Hexagonal NbCoAl from first principles

NbCoAl was modelled from TiCoAl (P-62m) by replacing Ti by Nb.

How was it computed?
We optimised the atoms and lattice with plane-wave PBEsol in VASP, keeping the symmetry. For comparison we relaxed it with the machine-learned potential SevenNet-l3i5 and r2SCAN (GPAW).

Computing times, on virtual CPUs of a shared Intel Xeon server
Method | k-points | One run
PBEsol (VASP) | 5×5×10 | not given
rMS-RPBEl (VASP) | 5×5×10 | not given
r2SCAN (GPAW) | 5×5×10 | 2.8 min on 8 CPUs
SevenNet-l3i5 | n/a | under 1 s on 1 CPU
One run is the wall time to compute the 9-atom cell from scratch, at fixed geometry with those k-points, plus any analysis of its bands, orbitals and charges, which differs between methods.

A machine-learned potential finds that this structure, once disturbed, distorts and gains at least 8 meV per atom. The properties listed below are for a state with no moment on Co. The density of states is a broadened average over interpolated bands, and can be 20% or more from the value at the Fermi level itself.

Where are the atoms?
The crystal is hexagonal, P-62m (No. 189), with a = 6.634 Å, c = 3.295 Å. Its sites are Al 3g (0, 0.7425, 1/2); Nb 3f (0, 0.4011, 0); Co 1a (0, 0, 0), 2d (1/3, 2/3, 1/2).

What is known of its stability?
At 0 K, SevenNet-l3i5 finds it unstable, with imaginary vibration in a supercell of 36 atoms (down to 101i cm⁻¹).

What does the calculation predict?
Property | Method and value
Formation energy (eV/atom) | PBEsol gives −0.378, SevenNet-l3i5 gives −0.462, r2SCAN gives −0.322
Volume per atom (Å³) | PBEsol gives 13.95, SevenNet-l3i5 gives 14.39, r2SCAN gives 14.19
Bulk modulus (GPa) | SevenNet-l3i5 gives 191
Density of states at E_F (states/eV per atom) | PBEsol gives 0.67, r2SCAN gives 0.58

It has no band gap in PBEsol, and the states at the Fermi level are mainly Co d and Nb d.